Orthorhombic ScGa3InN5 from first principles

ScGa3InN5 was modelled from Sc4InN5 (Immm; itself made from ScN by substitution) by replacing 75% of the Sc by Ga in an ordered pattern.

HSE06: hybrid DFT (our DFT code), gave the structure
r2SCAN: meta-GGA DFT (our DFT code), relaxed for itself
SevenNet-0: machine-learned potential, relaxed for itself

Computing times, on virtual CPUs of a shared Intel Xeon server
Method | k-points | One run
HSE06 (our DFT code) | 5×5×5 | 2.6 min on 2 CPUs
r2SCAN (our DFT code) | 7×7×7 | 3.1 min on 2 CPUs
SevenNet-0 | n/a | under 1 s on 1 CPU
One run is the wall time to compute the 10-atom cell from scratch, at fixed geometry with those k-points, plus any analysis of its bands, orbitals and charges, which differs between methods. Semilocal runs correct the energies, forces and stresses of HSE06 (our DFT code) for a coarse k-mesh, and a single run's time leaves them out.

A machine-learned potential finds that this structure, once disturbed, distorts and gains at least 283 meV per atom. The HSE06 k-mesh is coarse, which can put its gap about 0.05 eV off.

{"space_group": "Imm2 (No. 44)", "abc_angstrom": [3.079, 4.415, 15.364], "angles": [90, 90, 90], "sites": [["N", "2b", 0.5, 0, 0.4989], ["N", "2b", 0.5, 0, 0.3009], ["N", "2b", 0.5, 0, 0.1107], ["N", "2b", 0, 0.5, 0.3959], ["N", "2b", 0, 0.5, 0.1934], ["Ga", "2a", 0, 0, 0.2], ["Sc", "2a", 0, 0, 0.7975], ["Ga", "2a", 0, 0, 0.6039], ["Ga", "2a", 0, 0, 0.3978], ["In", "2a", 0, 0, 0.0009]]}

At 0 K, HSE06 finds it unstable, with imaginary vibration at the zone centre (down to 214i cm⁻¹).

Band gap (eV): HSE06 gives 2.03, r2SCAN gives 1.29
Formation energy (eV/atom): HSE06 gives −0.341, r2SCAN gives −0.458, SevenNet-0 gives −0.360
Volume per atom (Å³): HSE06 gives 10.44, r2SCAN gives 10.52, SevenNet-0 gives 10.95
Harmonic-mean electron mass (m_e): r2SCAN gives 0.464

In HSE06 the gap is indirect. vdW-DF2 typically makes a semiconductor's gap 1.0 eV too narrow. VdW-DF2 in the program VASP disagrees on the band gap, giving 0.29 eV.